Crystal record: BaSnSeTe (Pmm2)

This crystal was built from SrSnSeTe (Pmm2) by replacing Sr by Ba.

How was it computed?
HSE06: hybrid DFT (VASP), gave the structure
r2SCAN: meta-GGA DFT (VASP), relaxed for itself
SevenNet-0: machine-learned potential, relaxed for itself
LAK: meta-GGA DFT (VASP), at the HSE06 geometry

Computing times, on virtual CPUs of a shared Intel Xeon server
Method | k-points | One run
HSE06 (VASP) | 5×4×5 | 7.5 min on 12 CPUs
r2SCAN (VASP) | 6×5×6 | 2.5 min on 1 CPU
LAK (VASP) | 6×5×6 | 4.2 min on 1 CPU
OFR2 (VASP) | 6×5×6 | 3 min on 1 CPU
HSEsol (VASP) | 4×3×4 | 6.7 min on 2 CPUs
SevenNet-0 | n/a | under 1 s on 1 CPU
One run is the wall time to compute the 4-atom cell from scratch, at fixed geometry with those k-points, plus any analysis of its bands, orbitals and charges, which differs between methods. Semilocal runs correct the energies, forces and stresses of HSE06 (VASP) for a coarse k-mesh, and a single run's time leaves them out.

Spin-orbit coupling is left out of the properties listed below, though the crystal holds Te.

Where are the atoms?
data_BaSnSeTe
_symmetry_space_group_name_H-M 'Pmm2'
_symmetry_Int_Tables_number 25
_cell_length_a 4.546
_cell_length_b 6.448
_cell_length_c 5.124
_cell_angle_alpha 90
_cell_angle_beta 90
_cell_angle_gamma 90
loop_
_atom_site_label
_atom_site_fract_x
_atom_site_fract_y
_atom_site_fract_z
Se1 0 0.5 0.0899
Ba1 0 0 0.984
Sn1 0.5 0.5 0.4214
Te1 0.5 0 0.4777

Ba has 2 Se at 3.27 and 4 Te at 3.40 to 3.45 Å; Sn has 2 Se at 2.84 and 2 Te at 3.24 Å.

What is known of its stability?
At 0 K, PBEsol in the program Quantum ESPRESSO finds almost no stiffness against one strain.

What does the calculation predict?
Property | Method and value
Band gap (eV) | HSE06 gives 0.81, r2SCAN gives 0.61, LAK gives 0.63
Formation energy (eV/atom) | HSE06 gives −1.188, r2SCAN gives −1.228, SevenNet-0 gives −1.145
Volume per atom (Å³) | HSE06 gives 37.55, r2SCAN gives 37.68, SevenNet-0 gives 39.03
Bulk modulus (GPa) | SevenNet-0 gives 25
Harmonic-mean electron mass (m_e) | r2SCAN gives 0.427, LAK gives 0.403
Highest TO phonon at Γ (cm⁻¹) | SevenNet-0 gives 122

In HSE06 the gap is indirect.